In3Al2P4Sb (R3m)

The starting structure is that of InP (F-43m), with 2/5 of the In replaced by Al and 1/5 of the P replaced by Sb in one ordered arrangement.

How was it computed?
We optimised the atoms and lattice with plane-wave HSE06 in our DFT code, keeping the symmetry. For comparison we relaxed it with r2SCAN (our DFT code) and the machine-learned potential PET-OMAD-S.

Computing times, on virtual CPUs of a shared Intel Xeon server
Method | k-points | One run
HSE06 (our DFT code) | 7×7×7 | 2.9 min on 8 CPUs
HSE06 (VASP) | 4×4×4 | not given
r2SCAN (our DFT code) | 7×7×7 | 2.3 min on 2 CPUs
mBEEF (VASP) | 7×7×7 | not given
r2SCAN+D4 (our DFT code) | 7×7×7 | 3 min on 2 CPUs
PET-OMAD-S | n/a | under 1 s on 1 CPU
One run is the wall time to compute the 10-atom cell from scratch, at fixed geometry with those k-points, plus any analysis of its bands, orbitals and charges, which differs between methods. Semilocal runs correct the energies, forces and stresses of HSE06 (VASP) for a coarse k-mesh, and a single run's time leaves them out.

Spin-orbit coupling is left out of the properties listed below, though the crystal holds Sb. The formation energy's elemental references include orthorhombic P.

Where are the atoms?
Trigonal, R3m (No. 160, hexagonal axes), with a = 4.148 Å, c = 50.905 Å
Al 3a (0, 0, 0.2025), 3a (0, 0, 0.7972)
P 3a (0, 0, 0.9499), 3a (0, 0, 0.5490), 3a (0, 0, 0.7508), 3a (0, 0, 0.3504)
In 3a (0, 0, 0.0000), 3a (0, 0, 0.5995), 3a (0, 0, 0.4005)
Sb 3a (0, 0, 0.1502)

What does the calculation predict?
Property | HSE06 | r2SCAN | PET-OMAD-S
Band gap (eV) | 1.08 | 0.80 | n/a
Formation energy (eV/atom) | −0.369 | −0.392 | −0.229
Volume per atom (Å³) | 25.29 | 25.36 | 25.04
Bulk modulus (GPa) | n/a | n/a | 63
Harmonic-mean electron mass (m_e) | n/a | 0.115 | n/a

In HSE06 the gap is direct; the valence edge is mainly Sb p; the conduction edge is mainly P s and In s. LDA in the program VASP disagrees on the band gap, giving 0.26 eV. PBEsol in our DFT code disagrees on the band gap, giving 0.35 eV.

What is known of its stability?
At 0 K, PBEsol in our DFT code finds no imaginary vibration at the zone centre.